Relaxed structures: HgAsP

In HgAsP, a fraction x of the As atoms was replaced by Sb. Every composition used one cell of 9 atoms with 3 of these sites, and the atoms and the lattice relaxed.

HgAsP (P3m1), relaxed in vdW-DF2 (VASP):
{"group": "P3m1", "cell": {"a": 3.61, "c": 8.1}, "sites": [["As", "1c", "2/3", "1/3", 0.4278], ["Hg", "1a", 0, 0, 0.0033], ["P", "1b", "1/3", "2/3", 0.5911]]}

HgAsP (P3m1), relaxed in r2SCAN+rVV10+SOC (our DFT code):
{"group": "P3m1", "cell": {"a": 3.408, "c": 7.393}, "sites": [["As", "1c", "2/3", "1/3", 0.4232], ["Hg", "1a", 0, 0, 0.9988], ["P", "1b", "1/3", "2/3", 0.6002]]}

HgAsP (P3m1), relaxed in HSE06+D3(BJ) (our DFT code):
{"group": "P3m1", "cell": {"a": 3.368, "c": 7.206}, "sites": [["As", "1c", "2/3", "1/3", 0.5787], ["Hg", "1a", 0, 0, 0.0014], ["P", "1b", "1/3", "2/3", 0.3976]]}

HgAsP (P3m1), relaxed in LDA (CP2K) (doubtful: it relaxed to a cell whose proportions differ from the given one's by over 8%):
{"group": "P3m1", "cell": {"a": 3.392, "c": 6.622}, "sites": [["As", "1c", "2/3", "1/3", 0.5879], ["Hg", "1a", 0, 0, 0.0016], ["P", "1b", "1/3", "2/3", 0.3883]]}

Hg3SbAs2P3 (P31m), relaxed in rVV10 (our DFT code):
{"group": "P31m", "cell": {"a": 6.201, "c": 7.463}, "sites": [["As", "2b", "1/3", "2/3", 0.4277], ["Hg", "3c", 0, 0.656, 0.9984], ["P", "3c", 0, 0.3481, 0.6034], ["Sb", "1a", 0, 0, 0.4057]]}

Hg3SbAs2P3 (P31m), relaxed in vdW-DF2 (VASP):
{"group": "P31m", "cell": {"a": 6.4, "c": 8.164}, "sites": [["As", "2b", "1/3", "2/3", 0.4335], ["Hg", "3c", 0, 0.6642, 0.9993], ["P", "3c", 0, 0.3489, 0.595], ["Sb", "1a", 0, 0, 0.4165]]}

Hg3SbAs2P3 (P31m), relaxed in HSE06+D3(BJ) (our DFT code):
{"group": "P31m", "cell": {"a": 5.982, "c": 7.181}, "sites": [["As", "2b", "1/3", "2/3", 0.427], ["Hg", "3c", 0, 0.656, 0.9961], ["P", "3c", 0, 0.348, 0.6069], ["Sb", "1a", 0, 0, 0.4036]]}

Hg3Sb2AsP3 (P31m), relaxed in rVV10 (our DFT code):
{"group": "P31m", "cell": {"a": 6.395, "c": 7.213}, "sites": [["As", "1a", 0, 0, 0.4331], ["Hg", "3c", 0, 0.6787, 0.9947], ["P", "3c", 0, 0.3194, 0.6107], ["Sb", "2b", "1/3", "2/3", 0.4086]]}

Hg3Sb2AsP3 (P31m), relaxed in vdW-DF2 (VASP):
{"group": "P31m", "cell": {"a": 6.556, "c": 8.183}, "sites": [["As", "1a", 0, 0, 0.4385], ["Hg", "3c", 0, 0.6688, 0.996], ["P", "3c", 0, 0.3179, 0.5989], ["Sb", "2b", "1/3", "2/3", 0.4217]]}

Hg3Sb2AsP3 (P31m), relaxed in r2SCAN+rVV10+SOC (our DFT code):
{"group": "P31m", "cell": {"a": 6.262, "c": 6.998}, "sites": [["As", "1a", 0, 0, 0.4367], ["Hg", "3c", 0, 0.6891, 0.9932], ["P", "3c", 0, 0.3214, 0.6135], ["Sb", "2b", "1/3", "2/3", 0.405]]}

Hg3Sb2AsP3 (P31m), relaxed in HSE06+D3(BJ) (our DFT code) (doubtful: it relaxed to a cell whose proportions differ from the given one's by over 8%):
{"group": "P31m", "cell": {"a": 6.177, "c": 6.81}, "sites": [["As", "1a", 0, 0, 0.4332], ["Hg", "3c", 0, 0.6809, 0.9926], ["P", "3c", 0, 0.3207, 0.6164], ["Sb", "2b", "1/3", "2/3", 0.4032]]}

HgSbP (P3m1), relaxed in r2SCAN+D3(BJ) (our DFT code):
{"group": "P3m1", "cell": {"a": 3.694, "c": 7.283}, "sites": [["Hg", "1a", 0, 0, 0.0129], ["P", "1b", "1/3", "2/3", 0.3846], ["Sb", "1c", "2/3", "1/3", 0.5803]]}

HgSbP (P3m1), relaxed in rVV10 (our DFT code):
{"group": "P3m1", "cell": {"a": 3.809, "c": 6.97}, "sites": [["Hg", "1a", 0, 0, 0.9904], ["P", "1b", "1/3", "2/3", 0.6186], ["Sb", "1c", "2/3", "1/3", 0.4132]]}

HgSbP (P3m1), relaxed in vdW-DF2 (VASP):
{"group": "P3m1", "cell": {"a": 3.88, "c": 8.162}, "sites": [["Hg", "1a", 0, 0, 0.0076], ["P", "1c", "2/3", "1/3", 0.3968], ["Sb", "1b", "1/3", "2/3", 0.5734]]}
